Hf3SSe5 (Cm)

The starting structure is that of HfSe2 (P-3m1), with 1/6 of the Se replaced by S in one ordered arrangement.

How was it computed?
We optimised the atoms and lattice with plane-wave PBE+D3(BJ) in our DFT code, keeping the symmetry. We then ran the hybrid HSE06@PBE (GPAW) on the result. For comparison we relaxed it with the machine-learned potential PET-OMat-S+D3(BJ).

Computing times, on virtual CPUs of a shared Intel Xeon (Granite Rapids) server
Method | k-points | One run
PBE+D3(BJ) (our DFT code) | 7×7×3 | 2.3 min on 2 CPUs
r2SCAN+D3(BJ)-ATM (our DFT code) | 7×7×3 | 4.5 min on 1 CPU
HSE06@PBE (GPAW) | 4×4×2 | not given
PET-OMat-S+D3(BJ) | n/a | under 1 s on 1 CPU
One run is the wall time to compute the 9-atom cell from scratch, at fixed geometry with those k-points, plus any analysis of its bands, orbitals and charges, which differs between methods.

The formation energy's elemental references include the S8 molecule.

Where are the atoms?
data_Hf3SSe5
_symmetry_space_group_name_H-M 'Cm'
_symmetry_Int_Tables_number 8
_cell_length_a 13.692
_cell_length_b 3.703
_cell_length_c 8.805
_cell_angle_alpha 90
_cell_angle_beta 105.5
_cell_angle_gamma 90
loop_
_atom_site_label
_atom_site_fract_x
_atom_site_fract_y
_atom_site_fract_z
S1 0.5237 0 0.8098
Se1 0.8012 0 0.8645
Se2 0.1992 0 0.1326
Se3 0.4688 0 0.1969
Se4 0.8669 0 0.4679
Se5 0.1359 0 0.5326
Hf1 0.0012 0 0.9953
Hf2 0.667 0 0.3329
Hf3 0.3361 0 0.6675

What is known of its stability?
At 0 K, PET-OMat-S+D3(BJ) finds no imaginary vibration in a supercell of 18 atoms.

What does the calculation predict?
Property | PBE+D3(BJ) | HSE06@PBE | PET-OMat-S+D3(BJ)
Band gap (eV) | 0.36 | 1.15 | n/a
Formation energy (eV/atom) | −1.388 | n/a | −1.401
Volume per atom (Å³) | 23.90 | n/a | 23.88
Bulk modulus (GPa) | n/a | n/a | 39

In PBE+D3(BJ) the gap is indirect; the valence edge is mainly Se p; the conduction edge is mainly Hf d.